Relaxed structures: HfTiFeIr

One point defect at a time was put into HfTiFeIr: Hf vacancy; Hf-on-Ir antisite. The perfect cell has 32 atoms. Its lattice was held, and the atoms relaxed.

HfTiFeIr (F-43m), spin-polarized, relaxed in r2SCAN (VASP):
{"group": "F-43m", "cell": {"a": 6.283}, "sites": [["Fe", "4d", 0.25, 0.25, 0.75], ["Hf", "4a", 0, 0, 0], ["Ir", "4c", 0.25, 0.25, 0.25], ["Ti", "4b", 0, 0, 0.5]]}

A neutral Hf vacancy in HfTiFeIr (F-43m), 32-atom cell, spin-polarized, relaxed in PBEsol (Quantum ESPRESSO):
{"group": "F-43m", "cell": {"a": 12.427}, "sites": [["Fe", "16e", 0.124, 0.124, 0.624], ["Fe", "16e", 0.1248, 0.1248, 0.1248], ["Hf", "4b", 0, 0, 0.5], ["Hf", "24g", 0.0005, 0.25, 0.75], ["Ir", "16e", 0.1235, 0.1235, 0.8765], ["Ir", "16e", 0.125, 0.125, 0.375], ["Ti", "4c", 0.25, 0.25, 0.25], ["Ti", "4d", 0.25, 0.25, 0.75], ["Ti", "24f", 0, 0, 0.2407]]}

A neutral Hf vacancy in HfTiFeIr (F-43m), 32-atom cell, spin-polarized, relaxed in r2SCAN (VASP) (doubtful):
{"group": "F-43m", "cell": {"a": 12.566}, "sites": [["Fe", "16e", 0.1162, 0.1162, 0.1162], ["Fe", "16e", 0.1229, 0.1229, 0.6229], ["Hf", "4b", 0, 0, 0.5], ["Hf", "24g", 0.0006, 0.25, 0.75], ["Ir", "16e", 0.1262, 0.1262, 0.8738], ["Ir", "16e", 0.1266, 0.1266, 0.3734], ["Ti", "4c", 0.25, 0.25, 0.25], ["Ti", "4d", 0.25, 0.25, 0.75], ["Ti", "24f", 0, 0, 0.2446]]}

A neutral Hf-on-Ir antisite in HfTiFeIr (F-43m), 32-atom cell, spin-polarized, relaxed in PBEsol (Quantum ESPRESSO):
{"group": "F-43m", "cell": {"a": 12.427}, "sites": [["Fe", "4c", 0.25, 0.25, 0.25], ["Fe", "4d", 0.25, 0.25, 0.75], ["Fe", "24f", 0, 0, 0.2522], ["Hf", "4a", 0, 0, 0], ["Hf", "16e", 0.1247, 0.1247, 0.6247], ["Hf", "16e", 0.1276, 0.1276, 0.1276], ["Ir", "4b", 0, 0, 0.5], ["Ir", "24g", 0.0002, 0.25, 0.75], ["Ti", "16e", 0.1236, 0.1236, 0.3764], ["Ti", "16e", 0.1273, 0.1273, 0.8727]]}

A neutral Hf-on-Ir antisite in HfTiFeIr (F-43m), 32-atom cell, spin-polarized, relaxed in r2SCAN (VASP) (doubtful):
{"group": "F-43m", "cell": {"a": 12.566}, "sites": [["Fe", "4c", 0.25, 0.25, 0.25], ["Fe", "4d", 0.25, 0.25, 0.75], ["Fe", "24f", 0, 0, 0.2467], ["Hf", "4a", 0, 0, 0], ["Hf", "16e", 0.1244, 0.1244, 0.6244], ["Hf", "16e", 0.1283, 0.1283, 0.1283], ["Ir", "4b", 0, 0, 0.5], ["Ir", "24g", 0.0006, 0.25, 0.75], ["Ti", "16e", 0.1239, 0.1239, 0.3761], ["Ti", "16e", 0.1283, 0.1283, 0.8717]]}
